Relaxed structures: KAu2PSe4

In KAu2PSe4, a fraction x of the P atoms was replaced by As. Every composition used one cell of 16 atoms with 2 of these sites, and the atoms and the lattice relaxed.

KAu2PSe4 (I222), relaxed in r2SCAN (VASP):
{"group": "I222", "cell": {"a": 6.442, "b": 8.277, "c": 8.548}, "sites": [["Au", "4j", 0, 0.5, 0.1737], ["K", "2a", 0, 0, 0], ["P", "2c", 0, 0, 0.5], ["Se", "8k", 0.1882, 0.1653, 0.3482]]}

KAu2PSe4 (I222), relaxed in PBEsol (VASP):
{"group": "I222", "cell": {"a": 6.42, "b": 7.87, "c": 8.514}, "sites": [["Au", "4j", 0, 0.5, 0.1728], ["K", "2a", 0, 0, 0], ["P", "2c", 0, 0, 0.5], ["Se", "8k", 0.1884, 0.175, 0.3465]]}

K2Au4AsPSe8 (P222), relaxed in PBEsol (VASP):
{"group": "P222", "cell": {"a": 6.463, "b": 7.887, "c": 8.585}, "sites": [["As", "1d", 0, 0, 0.5], ["Au", "2r", 0.5, 0, 0.3254], ["Au", "2s", 0, 0.5, 0.1705], ["K", "1a", 0, 0, 0], ["K", "1h", 0.5, 0.5, 0.5], ["P", "1e", 0.5, 0.5, 0], ["Se", "4u", 0.1979, 0.1819, 0.3368], ["Se", "4u", 0.311, 0.3264, 0.8482]]}

KAu2AsSe4 (I222), relaxed in r2SCAN (VASP) (doubtful: two programs disagree under PBEsol):
{"group": "I222", "cell": {"a": 6.549, "b": 8.302, "c": 8.666}, "sites": [["As", "2c", 0, 0, 0.5], ["Au", "4j", 0, 0.5, 0.1732], ["K", "2a", 0, 0, 0], ["Se", "8k", 0.1984, 0.17, 0.3403]]}

KAu2AsSe4 (I222), relaxed in PBEsol (VASP) (doubtful: two programs disagree under PBEsol):
{"group": "I222", "cell": {"a": 6.523, "b": 7.886, "c": 8.641}, "sites": [["As", "2c", 0, 0, 0.5], ["Au", "4j", 0, 0.5, 0.1722], ["K", "2a", 0, 0, 0], ["Se", "8k", 0.1987, 0.1805, 0.3384]]}
